Relaxed structures: ScVNO

Films of ScVNO with (11-20) faces were cut to different thicknesses. Each has the bulk's composition, and bare surfaces. The in-plane lattice was held at the bulk's, and all atoms relaxed.

The (11-20) surface of ScVNO (R3m), 4.5 Å film, relaxed in PBEsol (Quantum ESPRESSO) (doubtful):
12
Lattice="5.247 0.0017 0 -1.7265 4.9164 0 0 0 16.0141" pbc="T T F"
Sc 0.976 1.249 6.451
N 0.989 4.865 6.511
O 4.333 2.379 6.63
V 2.484 3.863 6.834
O 0.095 0.124 8.007
V 3.483 1.115 8.007
N 1.793 2.402 8.007
Sc -0.051 3.615 8.007
V 2.484 3.863 9.18
O 4.333 2.379 9.384
N 0.989 4.865 9.503
Sc 0.976 1.249 9.563

The (11-20) surface of ScVNO (R3m), 6.0 Å film, relaxed in PBEsol (Quantum ESPRESSO) (doubtful):
16
Lattice="5.247 0.0017 0 -1.7265 4.9164 0 0 0 17.5211" pbc="T T F"
Sc 0.955 1.211 6.439
N 1.068 4.887 6.585
O 4.249 2.436 6.654
V 2.568 3.741 6.958
O 0.064 0.141 7.945
V 3.397 1.222 8.017
N 1.749 2.373 7.955
Sc 0.033 3.661 7.957
V 2.533 3.68 9.504
Sc 0.896 1.203 9.565
O -0.8 2.599 9.576
N 0.886 4.831 9.566
V 3.431 1.283 10.563
N 1.931 2.429 10.936
O 3.386 4.894 10.867
Sc 0.092 3.669 11.083

The (11-20) surface of ScVNO (R3m), 7.5 Å film, relaxed in PBEsol (Quantum ESPRESSO) (doubtful):
20
Lattice="5.247 0.0017 0 -1.7265 4.9164 0 0 0 19.0281" pbc="T T F"
Sc 0.966 1.246 6.45
N 1.005 4.876 6.486
O 4.341 2.417 6.636
V 2.515 3.822 6.855
V 3.407 1.187 7.864
O 0.039 0.077 7.99
N 1.797 2.424 7.984
Sc 0.029 3.663 7.956
N 2.747 0.04 9.514
Sc 0.963 1.22 9.514
O 4.306 2.466 9.514
V 2.48 3.573 9.514
O 0.039 0.077 11.038
N 1.797 2.424 11.044
Sc 0.029 3.663 11.072
V 3.407 1.187 11.164
V 2.515 3.822 12.173
O 4.341 2.417 12.392
N 1.005 4.876 12.543
Sc 0.966 1.246 12.578

The (11-20) surface of ScVNO (R3m), 9.0 Å film, relaxed in PBEsol (Quantum ESPRESSO) (doubtful):
24
Lattice="5.247 0.0017 0 -1.7265 4.9164 0 0 0 20.5352" pbc="T T F"
Sc 0.922 1.206 6.464
N 0.955 4.855 6.516
O 4.306 2.392 6.668
V 2.52 3.84 6.9
V 3.431 1.084 7.852
N 1.814 2.391 7.949
Sc 0.014 3.63 7.972
O 0.05 0.082 8.057
V 2.531 3.739 9.397
N 2.73 0.091 9.525
Sc 0.988 1.275 9.53
O 4.349 2.465 9.562
O 5.213 0.006 10.973
N 1.867 2.55 11.01
Sc 0.124 3.733 11.005
V 3.395 1.281 11.138
O -0.813 2.54 12.479
Sc 0.877 1.172 12.563
N 0.951 4.85 12.586
V 2.567 3.543 12.683
V 3.383 1.382 13.636
O 3.442 4.85 13.867
N 1.818 2.397 14.019
Sc 0.059 3.664 14.072
